Computed properties of Sb8Se5STe6 (Cm)

This crystal was built from Sb4Se3Te3 (R3m; itself made from Sb2Te3 by substitution) by replacing 16.7% of the Se by S in an ordered pattern.

VASP relaxed the cell in rev-vdW-DF2, with PBE PAW potentials (S, Se, Sb, Te), a 370 eV cutoff, Gaussian smearing of 0.02 eV. That geometry also served for the hybrid HSE06+D3(BJ) (VASP) and r2SCAN+D3(BJ) (VASP).

Computing times, on virtual CPUs of a shared Intel Xeon server
Method | k-points | One run
rev-vdW-DF2 (VASP) | 5×3×5 | 4.6 min on 12 CPUs
r2SCAN+D3(BJ) (VASP) | 5×3×5 | 13 min on 4 CPUs
HSE06+D3(BJ) (VASP) | 3×2×3 | 11 min on 16 CPUs
One run is the wall time to compute the 20-atom cell from scratch, at fixed geometry with those k-points, plus any analysis of its bands, orbitals and charges, which differs between methods.

Spin-orbit coupling is left out of the properties listed below, though the crystal holds Sb and Te. The formation energy's elemental references include the S8 molecule.

The crystal is monoclinic (Cm). Its primitive cell in POSCAR format:
Sb8Se5STe6
1.0
-4.1751 0 0
0 -7.237 0.0031
2.0875 1.198 19.5251
S Se Sb Te
1 5 8 6
Direct
0.4094 0.8054 0.8188
0.9048 0.2998 0.8095
0.344 0.4499 0.6879
0.8439 0.9461 0.6878
0.1613 0.0554 0.3227
0.6613 0.5544 0.3226
0.0484 0.3502 0.0968
0.5475 0.8477 0.095
0.2003 0.4002 0.4006
0.7006 0.901 0.4013
0.3055 0.1014 0.611
0.8056 0.6029 0.6113
0.4423 0.1398 0.8846
0.9434 0.6518 0.8869
0.9953 0.9987 0.9906
0.4944 0.4978 0.9887
0.0936 0.698 0.1873
0.5935 0.197 0.1871
0.2523 0.7518 0.5047
0.7524 0.2509 0.5048

Property | Method and value
Band gap (eV) | rev-vdW-DF2 gives 0.21, HSE06+D3(BJ) gives 0.50, r2SCAN+D3(BJ) gives 0.35
Formation energy (eV/atom) | rev-vdW-DF2 gives −0.181
Volume per atom (Å³) | rev-vdW-DF2 gives 29.50
Harmonic-mean electron mass (m_e) | r2SCAN+D3(BJ) gives 0.165

The rev-vdW-DF2 gap is so narrow that the bands may be crossed or inverted.